Crystal record: HgCd6S3Se4 (R3m)

This crystal was modelled from PbCd6S3Se4 (R3m; itself made from CdSe by substitution) by replacing Pb by Hg.

Structure relaxed by r2SCAN in the program VASP. Relaxed separately: PBEsol (VASP) and the machine-learned potential PET-OMAD-S.

Computing times, on virtual CPUs of a shared Intel Xeon server
Method | k-points | One run
r2SCAN (VASP) | 10×10×10 | 5.3 min on 16 CPUs
PBEsol (VASP) | 10×10×10 | 3.2 min on 12 CPUs
PET-OMAD-S | n/a | under 1 s on 1 CPU
One run is the wall time to compute the 14-atom cell from scratch, at fixed geometry with those k-points, plus any analysis of its bands, orbitals and charges, which differs between methods.

A machine-learned potential finds that this structure, once disturbed, distorts and gains at least 54 meV per atom. The formation energy's elemental references include the S8 molecule. The density of states is a broadened average over interpolated bands, and can be 20% or more from the value at the Fermi level itself.

The crystal is trigonal (R3m). Its primitive cell in fractional coordinates:
a, b, c = 3.961, 3.961, 22.791 Å; α, β, γ = 90°, 94.98°, 120°
S 0.8571 0.9285 0.7856
S 0.4335 0.2168 0.6503
S 0.7123 0.3562 0.0685
Se 0.2847 0.6423 0.927
Se 0.0024 0.5012 0.5035
Se 0.5712 0.7856 0.3569
Se 0.14 0.07 0.2099
Cd 0.9998 0.9999 0.9997
Cd 0.5687 0.2844 0.8531
Cd 0.1446 0.5723 0.717
Cd 0.2869 0.1435 0.4304
Cd 0.8553 0.4276 0.283
Cd 0.424 0.712 0.136
Hg 0.7195 0.8598 0.5793

Method | Formation energy (eV/atom) | Volume per atom (Å³) | Density of states within 0.4 eV of E_F (states/eV per atom)
r2SCAN | −0.573 | 22.00 | 0.25
PBEsol | −0.422 | 21.34 | 0.31
PET-OMAD-S | −0.433 | 21.28 | n/a

It has no band gap in r2SCAN. With 13×13×13 k-points in place of 10×10×10, r2SCAN gives a density of states within 0.4 eV of E_F of 0.27 states/eV per atom.

At 0 K, PET-OMAD-S finds it unstable, with imaginary vibration at the zone centre (down to 53i cm⁻¹).